Tetragonal Mg4AuGa from first principles

Mg4AuGa was modelled from Mg4CuGa (I422) by replacing Cu by Au.

Our DFT code relaxed the cell in r2SCAN, with our DFT code's soft PAW datasets, plane waves to 500 eV, Gaussian smearing of 0.1 eV. A copy was also relaxed with PBEsol (our DFT code) and the machine-learned potential PET-OMat-S.

Computing times, on virtual CPUs of a shared AMD EPYC server
Method | k-points | One run
r2SCAN (our DFT code) | 10×10×10 | 88 s on 1 CPU
r2SCAN (VASP) | 10×10×10 | not given
PBEsol (our DFT code) | 10×10×10 | 61 s on 1 CPU
r2SCAN (our DFT code, second run) | 10×10×10 | 64 s on 1 CPU
HSE06 (our DFT code) | 8×8×8 | 65 s on 8 CPUs
PET-OMat-S | n/a | under 1 s on 1 CPU
One run is the wall time to compute the 6-atom cell from scratch, at fixed geometry with those k-points, plus any analysis of its bands, orbitals and charges, which differs between methods.

The density of states is a broadened average over interpolated bands, and can be 20% or more from the value at the Fermi level itself.

data_Mg4AuGa
_symmetry_space_group_name_H-M 'I422'
_symmetry_Int_Tables_number 97
_cell_length_a 6.64
_cell_length_b 6.64
_cell_length_c 5.442
_cell_angle_alpha 90
_cell_angle_beta 90
_cell_angle_gamma 90
loop_
_atom_site_label
_atom_site_fract_x
_atom_site_fract_y
_atom_site_fract_z
Mg1 0.3342 0.1658 0.25
Au1 0 0 0
Ga1 0 0 0.5

At 0 K, r2SCAN finds no imaginary vibration at the zone centre.

Property | r2SCAN | PBEsol | PET-OMat-S
Formation energy (eV/atom) | −0.295 | −0.292 | −0.290
Volume per atom (Å³) | 20.00 | 19.88 | 20.46
Bulk modulus (GPa) | n/a | 58 | 55
Density of states at E_F (states/eV per atom) | 0.33 | 0.36 | n/a
Highest phonon at Γ (cm⁻¹) | 264 | 258 | 250

It has no band gap in r2SCAN. It has none in HSE06 either.